Relaxed structures: Sc4C3

In Sc4C3, a fraction x of the Sc atoms was replaced by Lu. Every composition used one cell of 14 atoms with 8 of these sites, and the atoms and the lattice relaxed.

Sc4C3 (I-43d), relaxed in HSE06:
{"group": "I-43d", "cell": {"a": 7.194}, "sites": [["C", "12b", 0, 0.25, 0.875], ["Sc", "16c", 0.0486, 0.4514, 0.5486]]}

Sc4C3 (I-43d), relaxed in PBEsol:
{"group": "I-43d", "cell": {"a": 7.132}, "sites": [["C", "12b", 0, 0.25, 0.875], ["Sc", "16c", 0.0512, 0.4488, 0.5512]]}

LuSc3C3 (Cc), relaxed in PBEsol:
{"group": "Cc", "cell": {"a": 7.237, "b": 10.206, "c": 6.276, "beta": 125.17}, "sites": [["C", "4a", 0.0651, 0.1891, 0.1284], ["C", "4a", 0.1932, 0.437, 0.8764], ["C", "4a", 0.2417, 0.127, 0.7452], ["Lu", "4a", 0.4463, 0.055, 0.498], ["Sc", "4a", 0.2056, 0.3003, 0.5065], ["Sc", "4a", 0.349, 0.2519, 0.093], ["Sc", "4a", 0.4993, 0.4979, 0.4025]]}

Lu5Sc3C6 (P1), relaxed in PBEsol:
14
Lattice="-3.6868 3.7052 3.7032 3.7018 -3.683 3.6965 3.6755 3.6714 -3.6816" pbc="T T T"
C 2.794 3.69 -1.812
Sc 5.172 2.167 -1.523
Lu 2.207 1.477 -1.428
C 3.659 1.79 0.944
Sc 1.504 1.484 1.562
C 0.942 3.678 1.884
C 3.644 -1.831 2.717
Lu 4.069 0.37 3.311
Lu 3.29 3.324 3.37
C 1.867 0.985 3.702
C -1.825 2.769 3.713
Sc 0.314 3.348 4.046
Lu -0.344 0.387 4.091
Lu 2.241 -1.467 5.147

Lu5Sc3C6 (P1), relaxed in r2SCAN:
14
Lattice="-3.7252 3.7453 3.7398 3.741 -3.7218 3.7326 3.7101 3.7065 -3.7169" pbc="T T T"
C 2.807 3.727 -1.829
Sc 5.245 2.168 -1.553
Lu 2.214 1.506 -1.46
C 3.694 1.809 0.957
Sc 1.537 1.518 1.596
C 0.945 3.716 1.903
C 3.682 -1.854 2.747
Lu 4.097 0.357 3.356
Lu 3.339 3.369 3.421
C 1.888 0.992 3.738
C -1.844 2.793 3.749
Lu -0.331 0.379 4.112
Sc 0.299 3.403 4.072
Lu 2.252 -1.495 5.212

Lu3ScC3 (Cc), relaxed in PBEsol:
{"group": "Cc", "cell": {"a": 7.429, "b": 10.553, "c": 6.417, "beta": 125.36}, "sites": [["C", "4a", 0.247, 0.3736, 0.2551], ["C", "4a", 0.312, 0.0651, 0.1214], ["C", "4a", 0.4417, 0.312, 0.8741], ["Lu", "4a", 0.0062, 0.0021, 0.1053], ["Lu", "4a", 0.0482, 0.4512, 0.4935], ["Lu", "4a", 0.1487, 0.2524, 0.8994], ["Sc", "4a", 0.2961, 0.2074, 0.5012]]}

Lu3ScC3 (Cc), relaxed in r2SCAN:
{"group": "Cc", "cell": {"a": 7.501, "b": 10.667, "c": 6.475, "beta": 125.35}, "sites": [["C", "4a", 0.2478, 0.3738, 0.2552], ["C", "4a", 0.3121, 0.0655, 0.1217], ["C", "4a", 0.4418, 0.3121, 0.874], ["Lu", "4a", 0.0063, 0.002, 0.1017], ["Lu", "4a", 0.046, 0.4533, 0.4936], ["Lu", "4a", 0.1525, 0.2523, 0.9033], ["Sc", "4a", 0.2935, 0.21, 0.5005]]}

Lu4C3 (I-43d), relaxed in PBEsol:
{"group": "I-43d", "cell": {"a": 7.521}, "sites": [["C", "12b", 0, 0.25, 0.875], ["Lu", "16c", 0.048, 0.452, 0.548]]}
